Relaxed structures: ZnWN2

In ZnWN2, every Zn atom was replaced by Cd or Hg. Each began in the structure of ZnWN2, and the atoms and the lattice relaxed within its symmetry.

ZnWN2 (P63/mmc), relaxed in GAM (VASP):
{"group": "P6_3/mmc", "cell": {"a": 2.923, "c": 10.952}, "sites": [["N", "4f", "1/3", "2/3", 0.6308], ["W", "2c", "1/3", "2/3", 0.25], ["Zn", "2a", 0, 0, 0]]}

CdWN2 (P63/mmc), relaxed in r2SCAN (VASP):
{"group": "P6_3/mmc", "cell": {"a": 2.97, "c": 11.982}, "sites": [["Cd", "2a", 0, 0, 0], ["N", "4f", "1/3", "2/3", 0.6454], ["W", "2c", "1/3", "2/3", 0.25]]}

CdWN2 (P63/mmc), relaxed in PBEsol (Quantum ESPRESSO):
{"group": "P6_3/mmc", "cell": {"a": 2.948, "c": 12.018}, "sites": [["Cd", "2a", 0, 0, 0], ["N", "4f", "1/3", "2/3", 0.6468], ["W", "2c", "1/3", "2/3", 0.25]]}

CdWN2 (P63/mmc), relaxed in GAM (VASP):
{"group": "P6_3/mmc", "cell": {"a": 2.978, "c": 12.739}, "sites": [["Cd", "2a", 0, 0, 0], ["N", "4f", "1/3", "2/3", 0.6544], ["W", "2c", "1/3", "2/3", 0.25]]}

HgWN2 (P63/mmc), unstable to distortion according to a learned potential, relaxed in PBEsol (Quantum ESPRESSO):
{"group": "P6_3/mmc", "cell": {"a": 2.941, "c": 13.526}, "sites": [["Hg", "2a", 0, 0, 0], ["N", "4f", "1/3", "2/3", 0.6631], ["W", "2c", "1/3", "2/3", 0.25]]}

HgWN2 (P63/mmc), unstable to distortion according to a learned potential, relaxed in GAM (VASP):
{"group": "P6_3/mmc", "cell": {"a": 2.988, "c": 14.533}, "sites": [["Hg", "2a", 0, 0, 0], ["N", "4f", "1/3", "2/3", 0.6703], ["W", "2c", "1/3", "2/3", 0.25]]}

CdWN2 (P63/mmc), held on the lattice of ZnWN2, relaxed in GAM (VASP):
{"group": "P6_3/mmc", "cell": {"a": 2.923, "c": 10.953}, "sites": [["Cd", "2a", 0, 0, 0], ["N", "4f", "1/3", "2/3", 0.6392], ["W", "2c", "1/3", "2/3", 0.25]]}
